Relaxed structures: KHg2

One point defect at a time was put into KHg2: K vacancy; Hg vacancy. The perfect cell has 24 atoms. Its lattice was held, and the atoms relaxed.

A neutral K vacancy in KHg2 (Imma), 24-atom cell, relaxed in r2SCAN (VASP):
{"group": "Fmm2", "cell": {"a": 10.431, "b": 15.872, "c": 18.4}, "sites": [["Hg", "8c", 0, 0.0971, 0.4553], ["Hg", "8c", 0, 0.0991, 0.9577], ["Hg", "8c", 0, 0.147, 0.2935], ["Hg", "8c", 0, 0.153, 0.792], ["Hg", "16e", 0.2451, 0.0971, 0.5451], ["Hg", "16e", 0.2494, 0.15, 0.2055], ["K", "4a", 0, 0, 0.1468], ["K", "8b", 0.25, 0.25, 0.3996], ["K", "8c", 0, 0.2422, 0.6029], ["K", "8d", 0.2439, 0, 0.8484]]}

A neutral K vacancy in KHg2 (Imma), 24-atom cell, relaxed in PBEsol (VASP):
{"group": "Fmm2", "cell": {"a": 10.224, "b": 16.097, "c": 17.656}, "sites": [["Hg", "8c", 0, 0.0934, 0.4546], ["Hg", "8c", 0, 0.0951, 0.9581], ["Hg", "8c", 0, 0.153, 0.2934], ["Hg", "8c", 0, 0.1551, 0.793], ["Hg", "16e", 0.2438, 0.0933, 0.5459], ["Hg", "16e", 0.2497, 0.1548, 0.2056], ["K", "4a", 0, 0, 0.15], ["K", "8b", 0.25, 0.25, 0.4023], ["K", "8c", 0, 0.2446, 0.5997], ["K", "8d", 0.2434, 0, 0.8449]]}

A neutral Hg vacancy in KHg2 (Imma), 24-atom cell, relaxed in r2SCAN (VASP):
23
Lattice="5.2156 -7.9362 0 5.2156 7.9362 0 -5.2156 0 9.1998" pbc="T T T"
K 5.285 -5.93 0.414
K 5.146 2.006 0.414
Hg 2.608 -3.55 1.486
Hg 2.608 -0.45 1.492
Hg 7.823 -0.365 1.484
Hg 2.608 4.467 1.525
Hg 5.199 -3.559 3.116
Hg 0.009 -0.448 3.09
Hg 5.207 -0.448 3.09
Hg 5.232 4.378 3.116
K 2.608 -5.973 4.128
K 2.608 1.947 4.137
K 2.608 -2.025 5.103
K 2.608 5.975 5.058
Hg 0.033 -4.401 6.137
Hg 0.014 0.424 6.082
Hg 5.201 0.424 6.082
Hg -0.033 3.535 6.137
Hg -2.608 0.442 7.661
Hg 2.608 0.455 7.687
Hg 2.608 3.526 7.712
K 0.006 -1.956 8.766
K -0.006 5.98 8.766

A neutral Hg vacancy in KHg2 (Imma), 24-atom cell, relaxed in PBEsol (VASP):
23
Lattice="5.1119 -8.0485 0 5.1119 8.0485 0 -5.1119 0 8.8281" pbc="T T T"
K 5.201 -6.009 0.422
K 5.023 2.04 0.422
Hg 2.556 -3.541 1.419
Hg 2.556 -0.504 1.417
Hg 7.668 -0.43 1.435
Hg 2.556 4.582 1.472
Hg 5.083 -3.56 2.991
Hg 0.017 -0.502 2.976
Hg 5.095 -0.502 2.976
Hg 5.141 4.488 2.991
K 2.556 -6.054 3.928
K 2.556 1.978 3.937
K 2.556 -2.06 4.942
K 2.556 6.05 4.881
Hg 0.015 0.487 5.833
Hg 5.096 0.487 5.833
Hg 0.024 -4.52 5.872
Hg -0.024 3.528 5.872
Hg -2.556 0.461 7.347
Hg 2.556 0.504 7.398
Hg 2.556 3.522 7.421
K 0.012 -1.99 8.376
K -0.012 6.059 8.376
